Hexagonal TiNi3SiGe from first principles

This crystal was built from CoNi3SiGe (P-6m2; itself made from Ni2Si by substitution) by replacing Co by Ti.

We optimised the atoms and lattice with plane-wave r2SCAN in VASP, keeping the symmetry. We then ran the hybrid HSE06 (VASP) on the result. For comparison we relaxed it with PBEsol (VASP).

Computing times, on virtual CPUs of a shared Intel Xeon server
Method | k-points | One run
r2SCAN (VASP) | 10×10×7 | not given
PBEsol (VASP) | 10×10×7 | not given
rSCAN (GPAW) | 10×10×7 | 2.2 min on 6 CPUs
HSE06 (VASP) | 8×8×6 | not given
RPA@r2SCAN (VASP) | n/a | not given
One run is the wall time to compute the 6-atom cell from scratch, at fixed geometry with those k-points, plus any analysis of its bands, orbitals and charges, which differs between methods. HSE06 (VASP) takes its exact exchange from every second k-point along each axis. The RPA's time for a cell covers about twenty starts of its program, on the primitive cell and several k-meshes, which count as one run.

A machine-learned potential finds that this structure, once disturbed, distorts and gains at least 158 meV per atom. The properties listed below are for a state with no moment on Ni. Optical values are for the mean permittivity over polarisations, from direct transitions, broadened by 0.1 eV or more, and lack excitons, local fields and phonons. They have a k-mesh of their own (16×16×12), which can leave them a few per cent off. Free electrons have Gaussian fillings of 0.2 eV here, and an assumed damping of 0.1 eV. In tests on known metals, the reflectance of orange or red light was typically 5 points off, but up to 30 in coloured ones such as copper and gold. In tests on known crystals, the index and extinction at 193 nm were typically 0.1 off, and at times 0.6. HSE06 tends to make a metal's bands too wide and its moments too large, so a GGA is often nearer to measurement. The density of states is a broadened average over interpolated bands, and can be 20% or more from the value at the Fermi level itself.

data_TiNi3SiGe
_symmetry_space_group_name_H-M 'P-6m2'
_symmetry_Int_Tables_number 187
_cell_length_a 4.148
_cell_length_b 4.148
_cell_length_c 5.009
_cell_angle_alpha 90
_cell_angle_beta 90
_cell_angle_gamma 120
loop_
_atom_site_label
_atom_site_fract_x
_atom_site_fract_y
_atom_site_fract_z
Si1 0.3333 0.6667 0.5
Ti1 0.3333 0.6667 0
Ni1 0.6667 0.3333 0.5
Ni2 0 0 0.2557
Ge1 0.6667 0.3333 0

Property | Method and value
Formation energy (eV/atom) | r2SCAN gives −0.222, PBEsol gives −0.316
Volume per atom (Å³) | r2SCAN gives 12.44, PBEsol gives 12.28
Reflectance at 589 nm (%) | r2SCAN gives 45.2, PBEsol gives 45.8
Refractive index at 589 nm | r2SCAN gives 3.27, PBEsol gives 3.54
Extinction coefficient at 193 nm | r2SCAN gives 2.36, PBEsol gives 2.39
Density of states at E_F (states/eV per atom) | r2SCAN gives 0.66, HSE06 gives 0.38, PBEsol gives 0.71

It has no band gap in r2SCAN, and the states at the Fermi level are mainly Ni d and Ti d. It has none in HSE06 either.

At 0 K, the machine-learned potential PET-OMat-S finds it unstable against strain. The RPA's numerical error is about 5 meV per atom in a crystal with a clear gap and 15 in one without, or at times three times that, so it doesn't resolve smaller differences. Its formation energies count from magnetic elements whose own energies can be 0.1 to 0.2 eV per atom off. In RPA@r2SCAN (VASP), at the r2SCAN geometry, this crystal's formation energy from the elements is −0.184 eV/atom.